Relaxed structures: HfGeO4

In HfGeO4, every Ge atom was replaced by Si or Sn. Each began in the structure of HfGeO4, and the atoms and the lattice relaxed within its symmetry.

HfSiO4 (Cmmm), held on the lattice of HfGeO4, relaxed in LDA (VASP):
{"group": "Cmmm", "cell": {"a": 6.454, "b": 6.576, "c": 3.023}, "sites": [["Hf", "2c", 0, 0.5, 0.5], ["O", "4g", 0.218, 0.5, 0], ["O", "4j", 0, 0.1782, 0.5], ["Si", "2a", 0, 0, 0]]}
